Tetragonal BaZnGaSi2 from first principles

BaZnGaSi2 was modelled from BaZnAlSi2 (I-4m2) by replacing Al by Ga.

The DFT code relaxed the cell in r2SCAN, with the DFT code's soft PAW datasets, plane waves to 500 eV, Gaussian smearing of 0.1 eV. A copy was also relaxed with PBEsol.

Computing times, on virtual CPUs of a shared AMD EPYC server
Method | k-points | One run
r2SCAN | 9×9×9 | 55 s on 1 CPU
PBEsol | 9×9×9 | 33 s on 1 CPU
r2SCAN+SOC | 9×9×9 | 1.8 min on 1 CPU
HSE06 | 7×7×7 | 50 s on 4 CPUs
HSE03 | 7×7×7 | 52 s on 4 CPUs
One run is the wall time to compute the 5-atom cell from scratch, at fixed geometry with those k-points, plus any analysis of its bands, orbitals and charges, which differs between methods.

The plasma energy is the unscreened one, from the bands' slopes on the Fermi surface, which was sampled on a fine grid of its own, and not on the k-mesh. It is not the plasmon's energy, which is shifted by transitions between bands. Among metals that have been measured, Drude fits to optical data mostly come within 10% of such values for simple and noble metals. They are up to about 40% lower for transition metals and their compounds, and lower still for strongly correlated ones. The mean over directions is a root mean square, and can be far from the value in any one direction: here the values in the basal plane and along c differ by a factor of up to 2.2. The resistivity is only the part that phonons cause in a perfect, ordered crystal, by the Boltzmann equation with harmonic phonons and no thermal expansion. In tests, half of 74 compounds measured 1.1 to 2 times r2SCAN's value, or 1.2 to 2.1 times PBEsol's, in part from their defects. A quarter measured more, carbides often several times as much, and a few about a third less than was computed. The mean over directions is the inverse of the mean conductivity, and is near a polycrystal's value.

{"space_group": "I-4m2 (No. 119)", "abc_angstrom": [4.63, 4.63, 9.798], "angles": [90, 90, 90], "sites": [["Ga", "2d", 0.5, 0, 0.25], ["Si", "4e", 0, 0, 0.3756], ["Zn", "2c", 0, 0.5, 0.25], ["Ba", "2a", 0, 0, 0]]}

Property | Method and value
Formation energy (eV/atom) | r2SCAN gives −0.319, PBEsol gives −0.339
Volume per atom (Å³) | r2SCAN gives 21.00, PBEsol gives 20.31
Resistivity from phonons at 300 K (mean over directions), in μΩ cm | r2SCAN gives 17.5, PBEsol gives 16.6
Drude plasma energy (mean over directions), in eV | r2SCAN gives 4.50, PBEsol gives 4.51

It has no band gap in r2SCAN. It has none in HSE06 or HSE03 either.

At 0 K, r2SCAN finds no imaginary vibration in a supercell of 135 atoms.